Relaxed structures: Hf3ZrC2N2

One point defect at a time was put into Hf3ZrC2N2: Hf vacancy (site 1 of 3); Hf vacancy (site 3 of 3). The perfect cell has 32 atoms. Its lattice was held, and the atoms relaxed.

Hf3ZrC2N2 (P4mm), relaxed in r2SCAN (VASP):
{"group": "P4mm", "cell": {"a": 3.243, "c": 9.222}, "sites": [["C", "1a", 0, 0, 0.2511], ["C", "1b", 0.5, 0.5, 0.995], ["Hf", "1a", 0, 0, 0.0031], ["Hf", "1b", 0.5, 0.5, 0.247], ["Hf", "1b", 0.5, 0.5, 0.7554], ["N", "1a", 0, 0, 0.7486], ["N", "1b", 0.5, 0.5, 0.5052], ["Zr", "1a", 0, 0, 0.4946]]}

A neutral Hf vacancy (site 1 of 3) in Hf3ZrC2N2 (P4mm), 32-atom cell, relaxed in r2SCAN (VASP):
{"group": "I4mm", "cell": {"a": 6.487, "c": 18.444}, "sites": [["C", "2a", 0, 0, 0.3749], ["C", "2a", 0, 0, 0.8674], ["C", "4b", 0, 0.5, 0.3756], ["C", "8c", 0.2433, 0.2433, 0.5024], ["Hf", "2a", 0, 0, 0.4995], ["Hf", "4b", 0, 0.5, 0.4997], ["Hf", "8c", 0.2446, 0.2446, 0.1185], ["Hf", "8c", 0.2454, 0.2454, 0.8793], ["N", "2a", 0, 0, 0.1326], ["N", "2a", 0, 0, 0.6253], ["N", "4b", 0, 0.5, 0.1247], ["N", "8c", 0.2494, 0.2494, 0.2479], ["Zr", "2a", 0, 0, 0.2544], ["Zr", "2a", 0, 0, 0.7494], ["Zr", "4b", 0, 0.5, 0.2525]]}

A neutral Hf vacancy (site 1 of 3) in Hf3ZrC2N2 (P4mm), 32-atom cell, relaxed in PBEsol (VASP):
{"group": "I4mm", "cell": {"a": 6.449, "c": 18.325}, "sites": [["C", "2a", 0, 0, 0.3749], ["C", "2a", 0, 0, 0.868], ["C", "4b", 0, 0.5, 0.3753], ["C", "8c", 0.2439, 0.2439, 0.5021], ["Hf", "2a", 0, 0, 0.4998], ["Hf", "4b", 0, 0.5, 0.4999], ["Hf", "8c", 0.2447, 0.2447, 0.1202], ["Hf", "8c", 0.2459, 0.2459, 0.8782], ["N", "2a", 0, 0, 0.1322], ["N", "2a", 0, 0, 0.6253], ["N", "4b", 0, 0.5, 0.125], ["N", "8c", 0.2494, 0.2494, 0.2481], ["Zr", "2a", 0, 0, 0.254], ["Zr", "2a", 0, 0, 0.7489], ["Zr", "4b", 0, 0.5, 0.2518]]}

A neutral Hf vacancy (site 3 of 3) in Hf3ZrC2N2 (P4mm), 32-atom cell, relaxed in r2SCAN (VASP):
{"group": "I4mm", "cell": {"a": 6.487, "c": 18.444}, "sites": [["C", "2a", 0, 0, 0.2458], ["C", "2a", 0, 0, 0.7515], ["C", "4b", 0, 0.5, 0.2532], ["C", "8c", 0.2497, 0.2497, 0.6236], ["Hf", "2a", 0, 0, 0.1247], ["Hf", "2a", 0, 0, 0.6283], ["Hf", "2a", 0, 0, 0.8726], ["Hf", "4b", 0, 0.5, 0.1262], ["Hf", "4b", 0, 0.5, 0.3732], ["Hf", "8c", 0.2453, 0.2453, 0.2521], ["N", "2a", 0, 0, 0.5045], ["N", "2a", 0, 0, 0.9983], ["N", "4b", 0, 0.5, 0.4969], ["N", "8c", 0.2367, 0.2367, 0.8763], ["Zr", "8c", 0.2449, 0.2449, 0.4987]]}

A neutral Hf vacancy (site 3 of 3) in Hf3ZrC2N2 (P4mm), 32-atom cell, relaxed in PBEsol (VASP):
{"group": "I4mm", "cell": {"a": 6.449, "c": 18.325}, "sites": [["C", "2a", 0, 0, 0.2464], ["C", "2a", 0, 0, 0.7514], ["C", "4b", 0, 0.5, 0.2528], ["C", "8c", 0.2497, 0.2497, 0.6238], ["Hf", "2a", 0, 0, 0.1242], ["Hf", "2a", 0, 0, 0.6278], ["Hf", "2a", 0, 0, 0.8733], ["Hf", "4b", 0, 0.5, 0.1258], ["Hf", "4b", 0, 0.5, 0.3737], ["Hf", "8c", 0.2459, 0.2459, 0.2522], ["N", "2a", 0, 0, 0.5039], ["N", "2a", 0, 0, 0.9983], ["N", "4b", 0, 0.5, 0.4974], ["N", "8c", 0.2379, 0.2379, 0.8762], ["Zr", "8c", 0.2451, 0.2451, 0.4985]]}
